Relaxed structures: HfZr2CN2

Films of HfZr2CN2 with (10-10) faces were cut to different thicknesses. Each has the bulk's composition, and bare surfaces. Indices refer to the conventional cell of the ordered crystal (P-3m1). The in-plane lattice was held at the bulk's, and all atoms relaxed.

The (10-10) surface of HfZr2CN2 (P-3m1), 5.6 Å film, relaxed in PBEsol (VASP):
12
Lattice="3.2393 0 0 0 7.9189 0 0 0 17.6756" pbc="T T F"
N 0 1.158 6.742
Zr 0 5.382 6.719
Hf 1.62 0.167 7.433
C 1.62 4.133 7.428
Zr 0 2.665 8.196
N 0 6.625 8.406
N 1.62 1.294 9.269
Zr 1.62 5.254 9.479
C 0 3.786 10.247
Hf 0 7.752 10.243
N 1.62 6.761 10.933
Zr 1.62 2.537 10.956

The (10-10) surface of HfZr2CN2 (P-3m1), 8.4 Å film, relaxed in PBEsol (VASP):
18
Lattice="3.2393 0 0 0 7.9189 0 0 0 20.4809" pbc="T T F"
Zr 0 5.365 6.686
N 0 1.193 6.773
Hf 1.62 0.177 7.413
C 1.62 4.12 7.412
Zr 0 2.691 8.255
N 0 6.629 8.394
N 1.62 1.235 9.287
Zr 1.62 5.302 9.394
Hf 0 0 10.24
C 0 3.959 10.24
Zr 1.62 2.617 11.087
N 1.62 6.684 11.194
N 0 1.29 12.087
Zr 0 5.228 12.226
C 1.62 3.799 13.069
Hf 1.62 7.742 13.068
N 0 6.726 13.708
Zr 0 2.554 13.795

The (10-10) surface of HfZr2CN2 (P-3m1), 11.2 Å film, relaxed in PBEsol (VASP):
24
Lattice="3.2393 0 0 0 7.9189 0 0 0 23.2862" pbc="T T F"
Zr 0 5.357 6.676
N 0 1.196 6.777
Hf 1.62 0.171 7.398
C 1.62 4.115 7.402
Zr 0 2.687 8.267
N 0 6.641 8.394
N 1.62 1.238 9.3
Zr 1.62 5.294 9.373
C 0 3.951 10.239
Hf 0 7.916 10.217
Zr 1.62 2.658 11.149
N 1.62 6.694 11.192
N 0 1.225 12.094
Zr 0 5.261 12.137
C 1.62 3.968 13.048
Hf 1.62 0.003 13.069
Zr 0 2.625 13.913
N 0 6.681 13.986
N 1.62 1.277 14.892
Zr 1.62 5.232 15.019
C 0 3.804 15.885
Hf 0 7.748 15.888
N 1.62 6.723 16.509
Zr 1.62 2.562 16.61
